Triclinic BaAg2GeSSe3 from first principles

The starting structure is a calculated one from the Open Quantum Materials Database.

We optimised the atoms and lattice with plane-wave HSE06 in VASP. For comparison we relaxed it with r2SCAN (VASP) and the machine-learned potential SevenNet-l3i5+D3(BJ).

Computing times, on virtual CPUs of a shared Intel Xeon server
Method | k-points | One run
HSE06 (VASP) | 3×3×3 | 6 min on 16 CPUs
r2SCAN (VASP) | 5×5×5 | 4.4 min on 4 CPUs
LAK (VASP) | 5×5×5 | 13 min on 2 CPUs
r2SCANh (VASP) | 3×3×3 | 4.1 min on 16 CPUs
G0W0@r2SCAN (VASP) | 2×2×2 | 12 min on 16 CPUs
evGW0@r2SCAN (VASP) | 2×2×2 | 16 min on 16 CPUs
SevenNet-l3i5+D3(BJ) | n/a | under 1 s on 1 CPU
One run is the wall time to compute the 8-atom cell from scratch, at fixed geometry with those k-points, plus any analysis of its bands, orbitals and charges, which differs between methods. Semilocal runs correct the energies, forces and stresses of HSE06 (VASP) for a coarse k-mesh, and a single run's time leaves them out.

The formation energy's elemental references include the S8 molecule. The HSE06 k-mesh is coarse, which can put its gap about 0.05 eV off.

Band gap (eV): HSE06 gives 1.22, r2SCAN gives 0.66
Formation energy (eV/atom): HSE06 gives −0.864, r2SCAN gives −0.871, SevenNet-l3i5+D3(BJ) gives −0.751
Volume per atom (Å³): HSE06 gives 26.44, r2SCAN gives 26.30, SevenNet-l3i5+D3(BJ) gives 25.18
Bulk modulus (GPa): SevenNet-l3i5+D3(BJ) gives 38

The self-consistent evGW0@r2SCAN in the program VASP gives a band gap of 1.37 eV. PBEsol in the program GPAW disagrees on the band gap, giving 0.08 eV. LDA in the program VASP disagrees on the band gap, giving 0.10 eV.

At 0 K, SevenNet-l3i5+D3(BJ) finds no imaginary vibration in a supercell of 64 atoms.

The crystal is triclinic (P1). Its primitive cell in JSON:
{"lattice_angstrom": [[6.4878, -0.0055, 0.0101], [-1.2152, 6.4327, -0.0115], [-2.8187, -3.0406, 5.07]], "species": ["S", "Ge", "Se", "Se", "Se", "Ag", "Ag", "Ba"], "fractional": [[0.3285, 0.2046, 0.4802], [0.6702, 0.1855, 0.4908], [0.0277, 0.5343, 0.8708], [0.6475, 0.1564, 0.1108], [0.7133, 0.8385, 0.4987], [0.992, 0.9944, 0.0005], [0.3729, 0.3748, 0.9663], [0.1839, 0.6801, 0.4905]]}